Crystal record: CaVO3 (Pnma)

The starting structure is Materials Project mp-22608.

Method
VASP relaxed the atoms and the lattice in PBE+U, with PBE PAW potentials (O, Ca_pv, V_pv), a 520 eV cutoff, Gaussian smearing of 0.05 eV, U = 3.25 eV on V d and 4×3×4 k-points along the computed cell's own vectors. r2SCAN was run once at that geometry, with no U, from the same starting spins. The spins are collinear and spin–orbit coupling is left out, so no moment has an orbital part. An atom's moment is the part within a sphere round it, so the atoms' moments needn't add up to the cell's. In a test, such moments on V to Ni lay typically 0.2 to 0.4 μB from measured ordered moments. In a test, a search of spin orders like the one below ended with antiparallel spins for three in four known antiferromagnets, and with parallel ones for seven in eight ferromagnets.

Computing times, on virtual CPUs of a shared Intel Xeon server
Method | k-points | Work | Runs | Total CPU time
PBE+U (VASP) | 4×3×4 | 1 cell of 20 atoms, relaxed | 7 | 6.3 h
r2SCAN (VASP) | 4×3×4 | 1 cell of 20 atoms, fixed geometry | 1 | 80 min
A total includes any relaxation, mostly from another method's geometry, and further runs for band edges, spin states, other properties or references, whose cells and meshes can differ.

The PBE+U formation energy is against the pure elements, each relaxed by the same method but with no U on V. It includes the fitted corrections of Wang et al. (2021) that the Materials Project uses: −0.687 eV for each O and −1.700 eV for each V. In a test on known compounds, such values lay typically 0.05 eV per atom from measured enthalpies, and over 0.18 in one case of ten. It doesn't show whether the crystal is stable against other compounds.

Structure
The crystal is orthorhombic (Pnma). Its 20-atom cell in POSCAR format:
CaVO3
1.0
5.4668 0 0
0 7.7418 0
0 0 5.3148
O Ca V
12 4 4
Direct
0.5221 0.25 0.9242
0.9779 0.75 0.4242
0.0221 0.25 0.5758
0.4779 0.75 0.0758
0.2991 0.9615 0.715
0.2009 0.0385 0.215
0.7991 0.5385 0.785
0.7009 0.4615 0.285
0.2991 0.5385 0.715
0.2009 0.4615 0.215
0.7009 0.0385 0.285
0.7991 0.9615 0.785
0.0458 0.75 0.9945
0.4542 0.25 0.4945
0.5458 0.75 0.5055
0.9542 0.25 0.0055
0 0.5 0.5
0.5 0.5 0
0.5 0 0
0 0 0.5

Spin moments in μB, in the same order of atoms:
PBE+U: 0.00 0.00 0.00 0.00 0.03 0.03 −0.03 −0.03 −0.03 −0.03 0.03 0.03 0.00 0.00 0.00 0.00 0.98 0.98 −0.98 −0.98
r2SCAN: 0.00 0.00 0.00 0.00 0.04 0.04 −0.04 −0.04 −0.04 −0.04 0.04 0.04 0.00 0.00 0.00 0.00 0.94 0.94 −0.94 −0.94

Results
Net spin moment of the 20-atom cell: PBE+U gives 0.00 μB, r2SCAN gives 0.00 μB
Formation energy: PBE+U gives −2.948 eV/atom
Volume: PBE+U gives 11.25 Å³ per atom

In PBE+U the state given has antiparallel spins that cancel, and a gap at the computed k-points. Its spins started with sizes of 3 μB on V. The crystal was first relaxed from a start with parallel spins, and two other patterns of signs were then tried at that geometry. The lower lay 14 meV per atom of V below the first state, so it was relaxed in its turn and is the one given. The first had parallel spins, with a net moment of 4.00 μB for this cell. An order that wasn't tried may lie lower. The relaxation kept the symmetry of the atoms and their starting spins. Any distortions of under 0.02 Å were then averaged out.